Crystal record: MoCoIr2 (P4/mmm)

MoCoIr2 was derived from NbFeIr2 (P4/mmm) by replacing Nb by Mo, then replacing Fe by Co.

We optimised the atoms and lattice with plane-wave r2SCAN in our DFT code, keeping the symmetry. We then ran RPA@r2SCAN (VASP) on the result. For comparison we relaxed it with the hybrid HSE06 (our DFT code) and PBEsol (our DFT code).

Computing times, on virtual CPUs of a shared AMD EPYC server
Method | k-points | One run
r2SCAN (our DFT code) | 11×11×11 | 37 s on 1 CPU
r2SCAN (VASP) | 11×11×11 | not given
PBEsol (our DFT code) | 11×11×11 | 23 s on 1 CPU
r2SCAN (our DFT code, second run) | 11×11×11 | 21 s on 1 CPU
HSE06 (our DFT code) | 10×10×10 | 40 s on 6 CPUs
RPA@r2SCAN (VASP) | n/a | not given
One run is the wall time to compute the 4-atom cell from scratch, at fixed geometry with those k-points, plus any analysis of its bands, orbitals and charges, which differs between methods. The RPA's time for a cell covers about twenty starts of its program, on the primitive cell and several k-meshes, which count as one run.

The properties listed below are for a state with no moment on Co. The RPA's numerical error is about 5 meV per atom in a crystal with a clear gap and 15 in one without, or at times three times that, so it doesn't resolve smaller differences. Its formation energies count from magnetic elements whose own energies can be 0.1 to 0.2 eV per atom off. HSE06 tends to make a metal's bands too wide and its moments too large, so a GGA is often nearer to measurement. The density of states is a broadened average over interpolated bands, and can be 20% or more from the value at the Fermi level itself.

{"space_group": "P4/mmm (No. 123)", "abc_angstrom": [3.805, 3.805, 3.724], "angles": [90, 90, 90], "sites": [["Co", "1c", 0.5, 0.5, 0], ["Mo", "1a", 0, 0, 0], ["Ir", "2e", 0, 0.5, 0.5]]}

Formation energy (eV/atom): r2SCAN gives −0.111, HSE06 gives 0.024, PBEsol gives −0.181, RPA@r2SCAN gives −0.157
Volume per atom (Å³): r2SCAN gives 13.48, HSE06 gives 13.27, PBEsol gives 13.31
Bulk modulus (GPa): PBEsol gives 339
Density of states within 0.4 eV of E_F (states/eV per atom): r2SCAN gives 0.93, HSE06 gives 0.70, PBEsol gives 0.97
Shear modulus (GPa): PBEsol gives 192
Debye temperature from elasticity (K): PBEsol gives 472

It has no band gap in r2SCAN, and the states at the Fermi level are mainly Mo d, Ir d and Co d. It has none in HSE06 either.

At 0 K, PBEsol finds no imaginary vibration at the zone centre.